Relaxed structures: Y2ScZn

In Y2ScZn, one Y atom in 16 (next to 1 Sc, 8 Y and 4 Zn) was replaced by Ca, Zr or Lu. All runs used one cell of 32 atoms, in which the atoms and the lattice relaxed.

Y2ScZn (P4mm), relaxed in HSE06:
{"group": "P4mm", "cell": {"a": 3.485, "c": 8.704}, "sites": [["Sc", "1a", 0, 0, 0.3973], ["Y", "1a", 0, 0, 0.0049], ["Y", "1b", 0.5, 0.5, 0.6854], ["Zn", "1b", 0.5, 0.5, 0.2273]]}

Y2ScZn (P4mm), relaxed in HISS:
{"group": "P4mm", "cell": {"a": 3.479, "c": 8.788}, "sites": [["Sc", "1a", 0, 0, 0.3952], ["Y", "1a", 0, 0, 0.007], ["Y", "1b", 0.5, 0.5, 0.6859], ["Zn", "1b", 0.5, 0.5, 0.2268]]}

Ca substituting for Y (next to 1 Sc, 8 Y and 4 Zn) in Y2ScZn (P4mm), 1 in 16, relaxed in r2SCAN:
{"group": "I4mm", "cell": {"a": 9.813, "c": 17.338}, "sites": [["Ca", "2a", 0, 0, 0.4974], ["Sc", "2a", 0, 0, 0.3014], ["Sc", "2a", 0, 0, 0.8014], ["Sc", "4b", 0, 0.5, 0.3015], ["Sc", "8c", 0.2499, 0.2499, 0.3014], ["Y", "2a", 0, 0, 0.9975], ["Y", "4b", 0, 0.5, 0.498], ["Y", "8c", 0.2497, 0.2497, 0.9963], ["Y", "8d", 0, 0.2491, 0.157], ["Y", "8d", 0, 0.253, 0.6602], ["Zn", "8d", 0, 0.2499, 0.8854], ["Zn", "8d", 0, 0.2513, 0.3856]]}

Ca substituting for Y (next to 1 Sc, 8 Y and 4 Zn) in Y2ScZn (P4mm), 1 in 16, relaxed in PBEsol:
{"group": "I4mm", "cell": {"a": 9.698, "c": 16.787}, "sites": [["Ca", "2a", 0, 0, 0.4992], ["Sc", "2a", 0, 0, 0.2988], ["Sc", "2a", 0, 0, 0.7992], ["Sc", "4b", 0, 0.5, 0.2986], ["Sc", "8c", 0.2499, 0.2499, 0.2989], ["Y", "2a", 0, 0, 0.0005], ["Y", "4b", 0, 0.5, 0.0009], ["Y", "8c", 0.2492, 0.2492, 0.9992], ["Y", "8d", 0, 0.2494, 0.1566], ["Y", "8d", 0, 0.2528, 0.6595], ["Zn", "8d", 0, 0.25, 0.8858], ["Zn", "8d", 0, 0.2517, 0.3859]]}

Ca substituting for Y (next to 1 Sc, 8 Y and 4 Zn) in Y2ScZn (P4mm), 1 in 16, relaxed in HSE06:
{"group": "I4mm", "cell": {"a": 9.86, "c": 17.474}, "sites": [["Ca", "2a", 0, 0, 0.4984], ["Sc", "2a", 0, 0, 0.3008], ["Sc", "2a", 0, 0, 0.8007], ["Sc", "4b", 0, 0.5, 0.3016], ["Sc", "8c", 0.2498, 0.2498, 0.3012], ["Y", "2a", 0, 0, 0.9971], ["Y", "4b", 0, 0.5, 0.4982], ["Y", "8c", 0.2496, 0.2496, 0.9965], ["Y", "8d", 0, 0.2487, 0.1565], ["Y", "8d", 0, 0.2536, 0.6599], ["Zn", "8d", 0, 0.2497, 0.8857], ["Zn", "8d", 0, 0.2508, 0.3862]]}

Ca substituting for Y (next to 1 Sc, 8 Y and 4 Zn) in Y2ScZn (P4mm), 1 in 16, relaxed in HISS:
{"group": "I4mm", "cell": {"a": 9.837, "c": 17.676}, "sites": [["Ca", "2a", 0, 0, 0.4977], ["Sc", "2a", 0, 0, 0.3022], ["Sc", "2a", 0, 0, 0.8019], ["Sc", "4b", 0, 0.5, 0.3026], ["Sc", "8c", 0.2495, 0.2495, 0.3024], ["Y", "2a", 0, 0, 0.9955], ["Y", "4b", 0, 0.5, 0.4973], ["Y", "8c", 0.2499, 0.2499, 0.4954], ["Y", "8d", 0, 0.2485, 0.1562], ["Y", "8d", 0, 0.2537, 0.6589], ["Zn", "8d", 0, 0.2496, 0.8862], ["Zn", "8d", 0, 0.2508, 0.3867]]}

Zr substituting for Y (next to 1 Sc, 8 Y and 4 Zn) in Y2ScZn (P4mm), 1 in 16, relaxed in r2SCAN:
{"group": "I4mm", "cell": {"a": 9.765, "c": 17.208}, "sites": [["Sc", "2a", 0, 0, 0.3016], ["Sc", "2a", 0, 0, 0.8005], ["Sc", "4b", 0, 0.5, 0.3035], ["Sc", "8c", 0.2484, 0.2484, 0.8007], ["Y", "2a", 0, 0, 0.9978], ["Y", "4b", 0, 0.5, 0.497], ["Y", "8c", 0.2456, 0.2456, 0.4983], ["Y", "8d", 0, 0.2447, 0.6529], ["Y", "8d", 0, 0.2521, 0.1578], ["Zn", "8d", 0, 0.2445, 0.3874], ["Zn", "8d", 0, 0.2488, 0.888], ["Zr", "2a", 0, 0, 0.4995]]}

Zr substituting for Y (next to 1 Sc, 8 Y and 4 Zn) in Y2ScZn (P4mm), 1 in 16, relaxed in PBEsol:
{"group": "I4mm", "cell": {"a": 9.64, "c": 16.688}, "sites": [["Sc", "2a", 0, 0, 0.2984], ["Sc", "2a", 0, 0, 0.7976], ["Sc", "4b", 0, 0.5, 0.3009], ["Sc", "8c", 0.2487, 0.2487, 0.798], ["Y", "2a", 0, 0, 0.0007], ["Y", "4b", 0, 0.5, 0.4994], ["Y", "8c", 0.2457, 0.2457, 0.5009], ["Y", "8d", 0, 0.2451, 0.6528], ["Y", "8d", 0, 0.2518, 0.1569], ["Zn", "8d", 0, 0.2436, 0.3881], ["Zn", "8d", 0, 0.2484, 0.8884], ["Zr", "2a", 0, 0, 0.5028]]}

Zr substituting for Y (next to 1 Sc, 8 Y and 4 Zn) in Y2ScZn (P4mm), 1 in 16, relaxed in HSE06:
{"group": "I4mm", "cell": {"a": 9.812, "c": 17.328}, "sites": [["Sc", "2a", 0, 0, 0.3013], ["Sc", "2a", 0, 0, 0.8003], ["Sc", "4b", 0, 0.5, 0.3036], ["Sc", "8c", 0.2482, 0.2482, 0.8006], ["Y", "2a", 0, 0, 0.9978], ["Y", "4b", 0, 0.5, 0.497], ["Y", "8c", 0.2456, 0.2456, 0.4984], ["Y", "8d", 0, 0.244, 0.6519], ["Y", "8d", 0, 0.2526, 0.1575], ["Zn", "8d", 0, 0.2451, 0.3879], ["Zn", "8d", 0, 0.249, 0.8886], ["Zr", "2a", 0, 0, 0.5006]]}

Zr substituting for Y (next to 1 Sc, 8 Y and 4 Zn) in Y2ScZn (P4mm), 1 in 16, relaxed in HISS:
{"group": "I4mm", "cell": {"a": 9.804, "c": 17.451}, "sites": [["Sc", "2a", 0, 0, 0.3031], ["Sc", "2a", 0, 0, 0.8015], ["Sc", "4b", 0, 0.5, 0.3039], ["Sc", "8c", 0.2481, 0.2481, 0.8014], ["Y", "2a", 0, 0, 0.9965], ["Y", "4b", 0, 0.5, 0.4963], ["Y", "8c", 0.2459, 0.2459, 0.4974], ["Y", "8d", 0, 0.2442, 0.6521], ["Y", "8d", 0, 0.2517, 0.1575], ["Zn", "8d", 0, 0.2459, 0.3881], ["Zn", "8d", 0, 0.2495, 0.8885], ["Zr", "2a", 0, 0, 0.4992]]}

Lu substituting for Y (next to 1 Sc, 8 Y and 4 Zn) in Y2ScZn (P4mm), 1 in 16, relaxed in r2SCAN:
{"group": "I4mm", "cell": {"a": 9.792, "c": 17.266}, "sites": [["Lu", "2a", 0, 0, 0.497], ["Sc", "2a", 0, 0, 0.3017], ["Sc", "2a", 0, 0, 0.8013], ["Sc", "4b", 0, 0.5, 0.3021], ["Sc", "8c", 0.2496, 0.2496, 0.8012], ["Y", "2a", 0, 0, 0.9976], ["Y", "4b", 0, 0.5, 0.4977], ["Y", "8c", 0.2484, 0.2484, 0.4974], ["Y", "8d", 0, 0.2488, 0.6567], ["Y", "8d", 0, 0.2504, 0.1574], ["Zn", "8d", 0, 0.2477, 0.3867], ["Zn", "8d", 0, 0.2494, 0.8864]]}

Lu substituting for Y (next to 1 Sc, 8 Y and 4 Zn) in Y2ScZn (P4mm), 1 in 16, relaxed in PBEsol:
{"group": "I4mm", "cell": {"a": 9.677, "c": 16.715}, "sites": [["Lu", "2a", 0, 0, 0.4999], ["Sc", "2a", 0, 0, 0.2991], ["Sc", "2a", 0, 0, 0.7987], ["Sc", "4b", 0, 0.5, 0.2994], ["Sc", "8c", 0.2498, 0.2498, 0.7986], ["Y", "2a", 0, 0, 0.0003], ["Y", "4b", 0, 0.5, 0.0004], ["Y", "8c", 0.2486, 0.2486, 0.5002], ["Y", "8d", 0, 0.2489, 0.6561], ["Y", "8d", 0, 0.2503, 0.1567], ["Zn", "8d", 0, 0.2479, 0.3872], ["Zn", "8d", 0, 0.2496, 0.8868]]}

Lu substituting for Y (next to 1 Sc, 8 Y and 4 Zn) in Y2ScZn (P4mm), 1 in 16, relaxed in HSE06:
{"group": "I4mm", "cell": {"a": 9.84, "c": 17.4}, "sites": [["Lu", "2a", 0, 0, 0.4976], ["Sc", "2a", 0, 0, 0.3014], ["Sc", "2a", 0, 0, 0.8013], ["Sc", "4b", 0, 0.5, 0.3017], ["Sc", "8c", 0.2496, 0.2496, 0.8011], ["Y", "2a", 0, 0, 0.9975], ["Y", "4b", 0, 0.5, 0.4979], ["Y", "8c", 0.2487, 0.2487, 0.4975], ["Y", "8d", 0, 0.2489, 0.6566], ["Y", "8d", 0, 0.2505, 0.1571], ["Zn", "8d", 0, 0.2485, 0.3868], ["Zn", "8d", 0, 0.2496, 0.8868]]}

Lu substituting for Y (next to 1 Sc, 8 Y and 4 Zn) in Y2ScZn (P4mm), 1 in 16, relaxed in HISS:
{"group": "I4mm", "cell": {"a": 9.825, "c": 17.559}, "sites": [["Lu", "2a", 0, 0, 0.4965], ["Sc", "2a", 0, 0, 0.3026], ["Sc", "2a", 0, 0, 0.8022], ["Sc", "4b", 0, 0.5, 0.3029], ["Sc", "8c", 0.2496, 0.2496, 0.8022], ["Y", "2a", 0, 0, 0.9964], ["Y", "4b", 0, 0.5, 0.4968], ["Y", "8c", 0.2486, 0.2486, 0.4964], ["Y", "8d", 0, 0.249, 0.6564], ["Y", "8d", 0, 0.2505, 0.1568], ["Zn", "8d", 0, 0.2483, 0.387], ["Zn", "8d", 0, 0.2494, 0.8871]]}
